Relaxed structures: WMoP3As

One point defect at a time was put into WMoP3As: As vacancy; W vacancy. The perfect cell has 36 atoms. Its lattice was held, and the atoms relaxed.

A neutral As vacancy in WMoP3As (Cm), 36-atom cell, relaxed in PBE (VASP):
35
Lattice="-0.6505 4.8276 -6.6458 -0.6505 -4.8276 -6.6458 -8.6761 0 -0.083" pbc="T T T"
W -3.717 0 -11.288
P -1.864 -1.605 -10.653
P -6.217 0 -10.674
P -1.864 1.605 -10.653
P -8.66 0 -9.419
P -4.328 -1.615 -9.341
P -4.328 1.615 -9.341
Mo -2.509 -3.233 -8.658
Mo -6.814 -1.642 -8.67
Mo -2.488 0 -8.65
Mo -6.814 1.642 -8.67
Mo -2.509 3.233 -8.658
P -6.314 -3.341 -6.869
P -1.876 -1.633 -6.871
P -6.225 0 -6.912
P -1.876 1.633 -6.871
P -6.314 3.341 -6.869
As -3.952 -3.274 -6.514
As -8.275 -1.708 -6.516
As -3.946 0 -6.503
As -8.275 1.708 -6.516
As -3.952 3.274 -6.514
W -3.064 -1.617 -4.673
W -7.438 0 -4.707
W -3.064 1.617 -4.673
W -7.381 -3.204 -4.629
W -7.381 3.204 -4.629
P -5.571 -1.609 -4.037
P -1.24 0 -4.011
P -5.571 1.609 -4.037
P -8.008 -1.581 -2.736
P -3.691 0 -2.702
P -8.008 1.581 -2.736
Mo -6.122 0 -2.134
P -1.015 0 -0.228

A neutral W vacancy in WMoP3As (Cm), 36-atom cell, relaxed in PBE (VASP):
35
Lattice="-0.6505 4.8276 -6.6458 -0.6505 -4.8276 -6.6458 -8.6761 0 -0.083" pbc="T T T"
As -8.87 0 -13.199
P -6.213 0 -10.677
P -1.891 -1.662 -10.556
P -1.891 1.662 -10.556
P -4.332 -1.642 -9.37
P -8.671 0 -9.446
P -4.332 1.642 -9.37
Mo -2.519 0 -8.757
Mo -6.854 -1.608 -8.694
Mo -6.854 1.608 -8.694
Mo -2.503 -3.234 -8.641
Mo -2.503 3.234 -8.641
P -6.131 -3.199 -6.921
P -1.92 -1.616 -6.872
P -6.227 0 -6.919
P -1.92 1.616 -6.872
P -6.131 3.199 -6.921
As -8.295 -1.624 -6.555
As -8.295 1.624 -6.555
As -3.952 0 -6.528
As -3.853 -3.416 -6.36
As -3.853 3.416 -6.36
W -7.408 -3.206 -4.697
W -7.416 0 -4.709
W -7.408 3.206 -4.697
W -3.064 -1.577 -4.642
W -3.064 1.577 -4.642
P -5.581 -1.6 -4.06
P -5.581 1.6 -4.06
P -1.23 0 -3.998
P -8.046 -1.632 -2.771
P -8.046 1.632 -2.771
P -3.696 0 -2.646
Mo -6.174 0 -2.047
P -1.16 0 -0.235
